Relaxed structures: NiSi

Biaxial strain was applied to NiSi in the (001) plane. Positive strain is tensile. The atoms and the rest of the lattice relaxed, so that the only stress is the imposed one.

NiSi (Pmmn), -0.75% biaxial strain in the (001) plane, relaxed in PBE (VASP):
{"group": "Pmmn", "origin": 2, "cell": {"a": 3.009, "b": 3.246, "c": 4.741}, "sites": [["Ni", "2a", 0.25, 0.25, 0.342], ["Si", "2a", 0.25, 0.25, 0.8432]]}

NiSi (Pmmn), +0.75% biaxial strain in the (001) plane, relaxed in PBE (VASP):
{"group": "Pmmn", "origin": 2, "cell": {"a": 3.055, "b": 3.296, "c": 4.7}, "sites": [["Ni", "2a", 0.25, 0.25, 0.3424], ["Si", "2a", 0.25, 0.25, 0.8429]]}

NiSi (Pmmn), +1.5% biaxial strain in the (001) plane, relaxed in PBE (VASP):
{"group": "Pmmn", "origin": 2, "cell": {"a": 3.077, "b": 3.32, "c": 4.681}, "sites": [["Ni", "2a", 0.25, 0.25, 0.3427], ["Si", "2a", 0.25, 0.25, 0.8429]]}

NiSi (Pmmn), +1.5% biaxial strain in the (001) plane, other dimensions held, relaxed in PBE (VASP):
{"group": "Pmmn", "origin": 2, "cell": {"a": 3.077, "b": 3.32, "c": 4.72}, "sites": [["Ni", "2a", 0.25, 0.25, 0.3417], ["Si", "2a", 0.25, 0.25, 0.8424]]}
